Relaxed structures: Ru2PtNi

In Ru2PtNi, every Ru atom was replaced by Fe, Rh or Ir. Each began in the structure of Ru2PtNi, and the atoms and the lattice relaxed within its symmetry.

Fe2PtNi (P3m1), spin-polarized, unstable to distortion according to a learned potential, relaxed in PBEsol (VASP) (doubtful):
{"group": "P3m1", "cell": {"a": 2.61, "c": 8.399}, "sites": [["Fe", "1a", 0, 0, 0.8671], ["Fe", "1c", "2/3", "1/3", 0.6176], ["Ni", "1a", 0, 0, 0.3887], ["Pt", "1c", "2/3", "1/3", 0.1265]]}

Fe2PtNi (P3m1), held on the lattice of Ru2PtNi, spin-polarized, relaxed in PBEsol (VASP):
{"group": "P3m1", "cell": {"a": 2.69, "c": 8.404}, "sites": [["Fe", "1a", 0, 0, 0.8681], ["Fe", "1c", "2/3", "1/3", 0.6173], ["Ni", "1a", 0, 0, 0.3884], ["Pt", "1c", "2/3", "1/3", 0.1262]]}
